Relaxed structures: Ti3Co2Cu

In Ti3Co2Cu, every Ti atom was replaced by Nb or Ta. Each began in the structure of Ti3Co2Cu, and the atoms and the lattice relaxed within its symmetry.

Ti3Co2Cu (P4/mmm), relaxed in LDA (VASP):
{"group": "P4/mmm", "cell": {"a": 2.926, "c": 8.876}, "sites": [["Co", "2h", 0.5, 0.5, 0.1615], ["Cu", "1d", 0.5, 0.5, 0.5], ["Ti", "1a", 0, 0, 0], ["Ti", "2g", 0, 0, 0.3219]]}

Ti3Co2Cu (P4/mmm), relaxed in BEEF-vdW (VASP):
{"group": "P4/mmm", "cell": {"a": 2.997, "c": 9.123}, "sites": [["Co", "2h", 0.5, 0.5, 0.1608], ["Cu", "1d", 0.5, 0.5, 0.5], ["Ti", "1a", 0, 0, 0], ["Ti", "2g", 0, 0, 0.3215]]}

Ti3Co2Cu (P4/mmm), relaxed in HSE06 (our DFT code):
{"group": "P4/mmm", "cell": {"a": 2.963, "c": 9.046}, "sites": [["Co", "2h", 0.5, 0.5, 0.1573], ["Cu", "1d", 0.5, 0.5, 0.5], ["Ti", "1a", 0, 0, 0], ["Ti", "2g", 0, 0, 0.3238]]}

Nb3Co2Cu (P4/mmm), relaxed in PBEsol (our DFT code):
{"group": "P4/mmm", "cell": {"a": 2.739, "c": 11.123}, "sites": [["Co", "2h", 0.5, 0.5, 0.1632], ["Cu", "1d", 0.5, 0.5, 0.5], ["Nb", "1a", 0, 0, 0], ["Nb", "2g", 0, 0, 0.3218]]}

Nb3Co2Cu (P4/mmm), relaxed in LDA (VASP):
{"group": "P4/mmm", "cell": {"a": 2.736, "c": 11.012}, "sites": [["Co", "2h", 0.5, 0.5, 0.1632], ["Cu", "1d", 0.5, 0.5, 0.5], ["Nb", "1a", 0, 0, 0], ["Nb", "2g", 0, 0, 0.3223]]}

Nb3Co2Cu (P4/mmm), relaxed in BEEF-vdW (VASP):
{"group": "P4/mmm", "cell": {"a": 2.781, "c": 11.295}, "sites": [["Co", "2h", 0.5, 0.5, 0.1623], ["Cu", "1d", 0.5, 0.5, 0.5], ["Nb", "1a", 0, 0, 0], ["Nb", "2g", 0, 0, 0.3207]]}

Nb3Co2Cu (P4/mmm), relaxed in HSE06 (our DFT code):
{"group": "P4/mmm", "cell": {"a": 2.725, "c": 11.375}, "sites": [["Co", "2h", 0.5, 0.5, 0.1629], ["Cu", "1d", 0.5, 0.5, 0.5], ["Nb", "1a", 0, 0, 0], ["Nb", "2g", 0, 0, 0.3185]]}

Ta3Co2Cu (P4/mmm), relaxed in PBEsol (our DFT code):
{"group": "P4/mmm", "cell": {"a": 2.768, "c": 10.927}, "sites": [["Co", "2h", 0.5, 0.5, 0.1636], ["Cu", "1d", 0.5, 0.5, 0.5], ["Ta", "1a", 0, 0, 0], ["Ta", "2g", 0, 0, 0.3235]]}

Ta3Co2Cu (P4/mmm), relaxed in LDA (VASP):
{"group": "P4/mmm", "cell": {"a": 2.747, "c": 10.849}, "sites": [["Co", "2h", 0.5, 0.5, 0.1637], ["Cu", "1d", 0.5, 0.5, 0.5], ["Ta", "1a", 0, 0, 0], ["Ta", "2g", 0, 0, 0.3233]]}

Ta3Co2Cu (P4/mmm), relaxed in BEEF-vdW (VASP):
{"group": "P4/mmm", "cell": {"a": 2.813, "c": 11.066}, "sites": [["Co", "2h", 0.5, 0.5, 0.1629], ["Cu", "1d", 0.5, 0.5, 0.5], ["Ta", "1a", 0, 0, 0], ["Ta", "2g", 0, 0, 0.3226]]}

Ta3Co2Cu (P4/mmm), relaxed in HSE06 (our DFT code):
{"group": "P4/mmm", "cell": {"a": 2.753, "c": 11.224}, "sites": [["Co", "2h", 0.5, 0.5, 0.1626], ["Cu", "1d", 0.5, 0.5, 0.5], ["Ta", "1a", 0, 0, 0], ["Ta", "2g", 0, 0, 0.3197]]}
